Crystal record: Zr2Zn2Sn (Cmmm)

Zr2Zn2Sn was derived from Sc2Zn2Sn (Cmmm) by replacing Sc by Zr.

We optimised the atoms and lattice with plane-wave r2SCAN, keeping the symmetry. For comparison we relaxed it with the hybrid HSE06.

Computing times, on virtual CPUs of a shared AMD EPYC server
Method | k-points | One run
r2SCAN | 9×9×11 | 55 s on 1 CPU
r2SCAN+rVV10+SOC | 9×9×11 | 1.7 min on 2 CPUs
HSE06 | 7×7×9 | 61 s on 4 CPUs
HSE03 | 7×7×9 | 60 s on 4 CPUs
One run is the wall time to compute the 5-atom cell from scratch, at fixed geometry with those k-points, plus any analysis of its bands, orbitals and charges, which differs between methods.

The plasma energy is the unscreened one, from the bands' slopes on the Fermi surface, which was sampled on a fine grid of its own, and not on the k-mesh. It is not the plasmon's energy, which is shifted by transitions between bands. Among metals that have been measured, Drude fits to optical data mostly come within 10% of such values for simple and noble metals. They are up to about 40% lower for transition metals and their compounds, and lower still for strongly correlated ones. The mean over directions is a root mean square. The resistivity is only the part that phonons cause in a perfect, ordered crystal, by the Boltzmann equation with harmonic phonons and no thermal expansion. In tests, half of 74 compounds measured 1.1 to 2 times r2SCAN's value, or 1.2 to 2.1 times PBEsol's, in part from their defects. A quarter measured more, carbides often several times as much, and a few about a third less than was computed. The mean over directions is the inverse of the mean conductivity, and is near a polycrystal's value. HSE06 tends to make a metal's bands too wide and its moments too large, so a GGA is often nearer to measurement.

Formation energy (eV/atom): r2SCAN gives −0.439, HSE06 gives −0.422
Volume per atom (Å³): r2SCAN gives 18.83, HSE06 gives 18.92
Resistivity from phonons at 300 K (mean over directions), in μΩ cm: r2SCAN gives 44.3
Drude plasma energy (mean over directions), in eV: r2SCAN gives 3.10

It has no band gap in r2SCAN, and the states at the Fermi level are mainly Zr d. It has none in HSE06 or HSE03 either.

At 0 K, r2SCAN finds no imaginary vibration in a supercell of 180 atoms.

{"space_group": "Cmmm (No. 65)", "abc_angstrom": [4.296, 13.395, 3.273], "angles": [90, 90, 90], "sites": [["Zr", "4i", 0, 0.122, 0], ["Zn", "4j", 0, 0.2965, 0.5], ["Sn", "2c", 0, 0.5, 0.5]]}